Relaxed structures: Ge3N4

The amount of C in Ge3N4 was varied, by putting it in place of one N atom in cells of 28 and 14 atoms. In each cell the atoms and the lattice relaxed.

C substituting for N in Ge3N4 (Fd-3m), 12.5% C, spin-polarized, relaxed in PBE (VASP):
14
Lattice="0.0438 4.205 4.205 4.205 0.0438 4.205 4.205 4.205 0.0438" pbc="T T T"
Ge 0.003 0.003 0.003
Ge 2.117 2.117 2.117
N 3.249 3.249 3.249
Ge 5.263 3.168 3.168
Ge 3.168 5.263 3.168
N 5.21 5.21 3.26
N 5.21 3.26 5.21
N 3.26 5.21 5.21
Ge 3.168 3.168 5.263
Ge 5.282 5.282 5.282
N 7.305 5.359 5.359
N 5.359 7.305 5.359
N 5.359 5.359 7.305
C 7.339 7.339 7.339
